Relaxed structures: CdZn2SeTe2

A uniaxial stress strained CdZn2SeTe2 along [11-20]. Positive strain is tensile. Indices refer to the conventional cell of the ordered crystal (P3m1). The atoms and the rest of the lattice relaxed, so that the only stress is the imposed one.

CdZn2SeTe2 (P3m1), relaxed in HSE06 (VASP):
{"group": "P3m1", "cell": {"a": 4.331, "c": 10.714}, "sites": [["Cd", "1a", 0, 0, 0.1834], ["Se", "1a", 0, 0, 0.4306], ["Te", "1b", "1/3", "2/3", 0.7428], ["Te", "1c", "2/3", "1/3", 0.0726], ["Zn", "1b", "1/3", "2/3", 0.4949], ["Zn", "1c", "2/3", "1/3", 0.8258]]}

CdZn2SeTe2 (P3m1), relaxed in WC (SIESTA):
{"group": "P3m1", "cell": {"a": 4.27, "c": 10.57}, "sites": [["Cd", "1a", 0, 0, 0.1859], ["Se", "1a", 0, 0, 0.4331], ["Te", "1b", "1/3", "2/3", 0.7414], ["Te", "1c", "2/3", "1/3", 0.0724], ["Zn", "1b", "1/3", "2/3", 0.4919], ["Zn", "1c", "2/3", "1/3", 0.8253]]}

CdZn2SeTe2 (P3m1), -0.75% uniaxial strain along [11-20], relaxed in HSE06 (VASP):
{"group": "Cm", "cell": {"a": 7.524, "b": 4.298, "c": 10.731, "beta": 90.22}, "sites": [["Cd", "2a", 0.3343, 0, 0.8163], ["Se", "2a", 0.3328, 0, 0.5696], ["Te", "2a", 0.1664, 0.5, 0.9277], ["Te", "2a", 0.4997, 0.5, 0.2574], ["Zn", "2a", 0.1672, 0.5, 0.1741], ["Zn", "2a", 0.4996, 0.5, 0.5049]]}

CdZn2SeTe2 (P3m1), -0.75% uniaxial strain along [11-20], relaxed in PBEsol (GPAW):
{"group": "Cm", "cell": {"a": 7.431, "b": 4.245, "c": 10.573, "beta": 90.23}, "sites": [["Cd", "2a", 0.3341, 0, 0.816], ["Se", "2a", 0.3327, 0, 0.5687], ["Te", "2a", 0.1663, 0.5, 0.928], ["Te", "2a", 0.4998, 0.5, 0.2574], ["Zn", "2a", 0.1673, 0.5, 0.1744], ["Zn", "2a", 0.4997, 0.5, 0.5055]]}

CdZn2SeTe2 (P3m1), -0.75% uniaxial strain along [11-20], relaxed in r2SCAN (VASP):
{"group": "Cm", "cell": {"a": 7.498, "b": 4.283, "c": 10.691, "beta": 90.22}, "sites": [["Cd", "2a", 0.3344, 0, 0.8156], ["Se", "2a", 0.3321, 0, 0.5684], ["Te", "2a", 0.0003, 0, 0.2576], ["Te", "2a", 0.1665, 0.5, 0.9287], ["Zn", "2a", 0.168, 0.5, 0.1748], ["Zn", "2a", 0.4987, 0.5, 0.5048]]}

CdZn2SeTe2 (P3m1), -0.75% uniaxial strain along [11-20], relaxed in WC (SIESTA):
{"group": "Cm", "cell": {"a": 7.42, "b": 4.238, "c": 10.588, "beta": 90.22}, "sites": [["Cd", "2a", 0.3344, 0, 0.8138], ["Se", "2a", 0.3322, 0, 0.5671], ["Te", "2a", 0.1665, 0.5, 0.9279], ["Te", "2a", 0.5, 0.5, 0.2588], ["Zn", "2a", 0.1677, 0.5, 0.1745], ["Zn", "2a", 0.4992, 0.5, 0.5078]]}

CdZn2SeTe2 (P3m1), +0.75% uniaxial strain along [11-20], relaxed in HSE06 (VASP):
{"group": "Cm", "cell": {"a": 7.481, "b": 4.363, "c": 10.699, "beta": 90.23}, "sites": [["Cd", "2a", 0.1676, 0.5, 0.817], ["Se", "2a", 0.1659, 0.5, 0.5693], ["Te", "2a", 0.3331, 0, 0.9271], ["Te", "2a", 0.4999, 0.5, 0.257], ["Zn", "2a", 0.3341, 0, 0.1744], ["Zn", "2a", 0.4993, 0.5, 0.5052]]}

CdZn2SeTe2 (P3m1), +0.75% uniaxial strain along [11-20], relaxed in PBEsol (GPAW):
{"group": "Cm", "cell": {"a": 7.387, "b": 4.31, "c": 10.54, "beta": 90.23}, "sites": [["Cd", "2a", 0.1675, 0.5, 0.8166], ["Se", "2a", 0.1661, 0.5, 0.5684], ["Te", "2a", 0.333, 0, 0.9274], ["Te", "2a", 0.4998, 0.5, 0.2569], ["Zn", "2a", 0.334, 0, 0.1748], ["Zn", "2a", 0.4997, 0.5, 0.5059]]}

CdZn2SeTe2 (P3m1), +0.75% uniaxial strain along [11-20], relaxed in r2SCAN (VASP):
{"group": "Cm", "cell": {"a": 7.453, "b": 4.348, "c": 10.66, "beta": 90.18}, "sites": [["Cd", "2a", 0.168, 0.5, 0.8162], ["Se", "2a", 0.1648, 0.5, 0.5682], ["Te", "2a", 0.0008, 0, 0.2572], ["Te", "2a", 0.3334, 0, 0.9283], ["Zn", "2a", 0.3353, 0, 0.1752], ["Zn", "2a", 0.4977, 0.5, 0.5049]]}

CdZn2SeTe2 (P3m1), +0.75% uniaxial strain along [11-20], relaxed in WC (SIESTA):
{"group": "Cm", "cell": {"a": 7.373, "b": 4.302, "c": 10.551, "beta": 90.24}, "sites": [["Cd", "2a", 0.1677, 0.5, 0.8144], ["Se", "2a", 0.1658, 0.5, 0.5667], ["Te", "2a", 0.3331, 0, 0.9274], ["Te", "2a", 0.4999, 0.5, 0.2584], ["Zn", "2a", 0.3342, 0, 0.1749], ["Zn", "2a", 0.4994, 0.5, 0.5083]]}

CdZn2SeTe2 (P3m1), +1.5% uniaxial strain along [11-20], relaxed in HSE06 (VASP):
{"group": "Cm", "cell": {"a": 7.459, "b": 4.396, "c": 10.683, "beta": 90.45}, "sites": [["Cd", "2a", 0.1687, 0.5, 0.8173], ["Se", "2a", 0.1657, 0.5, 0.5692], ["Te", "2a", 0.333, 0, 0.9269], ["Te", "2a", 0.4993, 0.5, 0.2567], ["Zn", "2a", 0.3342, 0, 0.1746], ["Zn", "2a", 0.4991, 0.5, 0.5053]]}

CdZn2SeTe2 (P3m1), +1.5% uniaxial strain along [11-20], relaxed in PBEsol (GPAW):
{"group": "Cm", "cell": {"a": 7.364, "b": 4.342, "c": 10.523, "beta": 90.48}, "sites": [["Cd", "2a", 0.1683, 0.5, 0.8169], ["Se", "2a", 0.1655, 0.5, 0.5683], ["Te", "2a", 0.3326, 0, 0.9271], ["Te", "2a", 0.4996, 0.5, 0.2567], ["Zn", "2a", 0.3347, 0, 0.175], ["Zn", "2a", 0.4994, 0.5, 0.506]]}

CdZn2SeTe2 (P3m1), +1.5% uniaxial strain along [11-20], relaxed in r2SCAN (VASP):
{"group": "Cm", "cell": {"a": 7.43, "b": 4.38, "c": 10.644, "beta": 90.43}, "sites": [["Cd", "2a", 0.1691, 0.5, 0.8166], ["Se", "2a", 0.1641, 0.5, 0.568], ["Te", "2a", 0.0005, 0, 0.257], ["Te", "2a", 0.3333, 0, 0.928], ["Zn", "2a", 0.3358, 0, 0.1754], ["Zn", "2a", 0.4971, 0.5, 0.5051]]}

CdZn2SeTe2 (P3m1), +1.5% uniaxial strain along [11-20], relaxed in WC (SIESTA):
{"group": "Cm", "cell": {"a": 7.347, "b": 4.335, "c": 10.536, "beta": 90.52}, "sites": [["Cd", "2a", 0.1687, 0.5, 0.8147], ["Se", "2a", 0.1649, 0.5, 0.5665], ["Te", "2a", 0.3329, 0, 0.9271], ["Te", "2a", 0.4996, 0.5, 0.2582], ["Zn", "2a", 0.3349, 0, 0.1751], ["Zn", "2a", 0.499, 0.5, 0.5084]]}

CdZn2SeTe2 (P3m1), +1.5% uniaxial strain along [11-20], other dimensions held, relaxed in HSE06 (VASP):
{"group": "Cm", "cell": {"a": 7.501, "b": 4.396, "c": 10.714, "beta": 90.0}, "sites": [["Cd", "2a", 0.1687, 0.5, 0.1825], ["Se", "2a", 0.1653, 0.5, 0.4305], ["Te", "2a", 0.333, 0, 0.0733], ["Te", "2a", 0.4997, 0.5, 0.7433], ["Zn", "2a", 0.3346, 0, 0.8256], ["Zn", "2a", 0.4986, 0.5, 0.4948]]}

CdZn2SeTe2 (P3m1), +1.5% uniaxial strain along [11-20], other dimensions held, relaxed in PBEsol (GPAW):
{"group": "Cm", "cell": {"a": 7.409, "b": 4.342, "c": 10.556, "beta": 90.0}, "sites": [["Cd", "2a", 0.1682, 0.5, 0.1829], ["Se", "2a", 0.1654, 0.5, 0.4314], ["Te", "2a", 0.3326, 0, 0.073], ["Te", "2a", 0.4997, 0.5, 0.7434], ["Zn", "2a", 0.3347, 0, 0.8252], ["Zn", "2a", 0.4993, 0.5, 0.4942]]}

CdZn2SeTe2 (P3m1), +1.5% uniaxial strain along [11-20], other dimensions held, relaxed in r2SCAN (VASP):
{"group": "Cm", "cell": {"a": 7.474, "b": 4.38, "c": 10.676, "beta": 90.0}, "sites": [["Cd", "2a", 0.1689, 0.5, 0.1832], ["Se", "2a", 0.1638, 0.5, 0.4317], ["Te", "2a", 0.001, 0, 0.7431], ["Te", "2a", 0.3332, 0, 0.0721], ["Zn", "2a", 0.3363, 0, 0.8248], ["Zn", "2a", 0.4967, 0.5, 0.495]]}

CdZn2SeTe2 (P3m1), +1.5% uniaxial strain along [11-20], other dimensions held, relaxed in WC (SIESTA):
{"group": "Cm", "cell": {"a": 7.397, "b": 4.335, "c": 10.57, "beta": 90.0}, "sites": [["Cd", "2a", 0.1684, 0.5, 0.1849], ["Se", "2a", 0.165, 0.5, 0.433], ["Te", "2a", 0.3326, 0, 0.073], ["Te", "2a", 0.4998, 0.5, 0.7421], ["Zn", "2a", 0.335, 0, 0.825], ["Zn", "2a", 0.4992, 0.5, 0.4919]]}
